Relaxed structures: SiGe9

In SiGe9, a fraction x of the Si atoms was replaced by Pb. Every composition used one cell of 20 atoms with 2 of these sites, and the atoms and the lattice relaxed.

SiGe9 (Cm), relaxed in PBEsol:
{"group": "Cm", "cell": {"a": 6.915, "b": 3.994, "c": 16.461, "beta": 98.04}, "sites": [["Ge", "2a", 0.0006, 0, 0.0019], ["Ge", "2a", 0.05, 0.5, 0.6501], ["Ge", "2a", 0.1002, 0.5, 0.8007], ["Ge", "2a", 0.1496, 0, 0.4487], ["Ge", "2a", 0.1998, 0, 0.5994], ["Ge", "2a", 0.249, 0.5, 0.2471], ["Ge", "2a", 0.2993, 0.5, 0.3981], ["Ge", "2a", 0.3509, 0, 0.0528], ["Ge", "2a", 0.4505, 0.5, 0.8514], ["Si", "2a", 0.4, 0, 0.2]]}

PbGe9 (Cm), relaxed in PBEsol:
{"group": "Cm", "cell": {"a": 7.094, "b": 4.097, "c": 17.047, "beta": 98.02}, "sites": [["Ge", "2a", 0.0033, 0, 0.0107], ["Ge", "2a", 0.0522, 0, 0.157], ["Ge", "2a", 0.1544, 0.5, 0.9642], ["Ge", "2a", 0.1966, 0, 0.5892], ["Ge", "2a", 0.2448, 0, 0.7341], ["Ge", "2a", 0.2988, 0.5, 0.3963], ["Ge", "2a", 0.3475, 0.5, 0.5424], ["Ge", "2a", 0.4012, 0, 0.2035], ["Ge", "2a", 0.4498, 0, 0.3496], ["Pb", "2a", 0.1013, 0.5, 0.803]]}
